Relaxed structures: Mg5ZnO6

In Mg5ZnO6, every Zn atom was replaced by Cd or Hg. Each began in the structure of Mg5ZnO6, and the atoms and the lattice relaxed within its symmetry.

Mg5ZnO6 (P4/mmm), relaxed in r2SCAN (VASP):
{"group": "P4/mmm", "cell": {"a": 2.978, "c": 12.628}, "sites": [["Mg", "1c", 0.5, 0.5, 0], ["Mg", "2g", 0, 0, 0.1654], ["Mg", "2h", 0.5, 0.5, 0.3328], ["O", "1a", 0, 0, 0], ["O", "1d", 0.5, 0.5, 0.5], ["O", "2g", 0, 0, 0.3307], ["O", "2h", 0.5, 0.5, 0.1658], ["Zn", "1b", 0, 0, 0.5]]}

Mg5CdO6 (P4/mmm), relaxed in r2SCAN (VASP):
{"group": "P4/mmm", "cell": {"a": 3.063, "c": 12.949}, "sites": [["Cd", "1b", 0, 0, 0.5], ["Mg", "1c", 0.5, 0.5, 0], ["Mg", "2g", 0, 0, 0.1587], ["Mg", "2h", 0.5, 0.5, 0.3199], ["O", "1a", 0, 0, 0], ["O", "1d", 0.5, 0.5, 0.5], ["O", "2g", 0, 0, 0.3171], ["O", "2h", 0.5, 0.5, 0.1594]]}

Mg5CdO6 (P4/mmm), relaxed in PBEsol (VASP):
{"group": "P4/mmm", "cell": {"a": 3.067, "c": 12.966}, "sites": [["Cd", "1b", 0, 0, 0.5], ["Mg", "1c", 0.5, 0.5, 0], ["Mg", "2g", 0, 0, 0.1592], ["Mg", "2h", 0.5, 0.5, 0.3211], ["O", "1a", 0, 0, 0], ["O", "1d", 0.5, 0.5, 0.5], ["O", "2g", 0, 0, 0.318], ["O", "2h", 0.5, 0.5, 0.1599]]}

Mg5HgO6 (P4/mmm), unstable to distortion according to a learned potential, relaxed in PBEsol (VASP):
{"group": "P4/mmm", "cell": {"a": 3.084, "c": 13.316}, "sites": [["Hg", "1b", 0, 0, 0.5], ["Mg", "1c", 0.5, 0.5, 0], ["Mg", "2g", 0, 0, 0.1546], ["Mg", "2h", 0.5, 0.5, 0.3116], ["O", "1a", 0, 0, 0], ["O", "1d", 0.5, 0.5, 0.5], ["O", "2g", 0, 0, 0.3092], ["O", "2h", 0.5, 0.5, 0.1552]]}

Mg5CdO6 (P4/mmm), held on the lattice of Mg5ZnO6, relaxed in r2SCAN (VASP):
{"group": "P4/mmm", "cell": {"a": 2.978, "c": 12.627}, "sites": [["Cd", "1b", 0, 0, 0.5], ["Mg", "1c", 0.5, 0.5, 0], ["Mg", "2g", 0, 0, 0.1594], ["Mg", "2h", 0.5, 0.5, 0.3217], ["O", "1a", 0, 0, 0], ["O", "1d", 0.5, 0.5, 0.5], ["O", "2g", 0, 0, 0.318], ["O", "2h", 0.5, 0.5, 0.1602]]}

Mg5CdO6 (P4/mmm), held on the lattice of Mg5ZnO6, relaxed in PBEsol (VASP):
{"group": "P4/mmm", "cell": {"a": 2.986, "c": 12.658}, "sites": [["Cd", "1b", 0, 0, 0.5], ["Mg", "1c", 0.5, 0.5, 0], ["Mg", "2g", 0, 0, 0.1596], ["Mg", "2h", 0.5, 0.5, 0.3226], ["O", "1a", 0, 0, 0], ["O", "1d", 0.5, 0.5, 0.5], ["O", "2g", 0, 0, 0.3186], ["O", "2h", 0.5, 0.5, 0.1605]]}
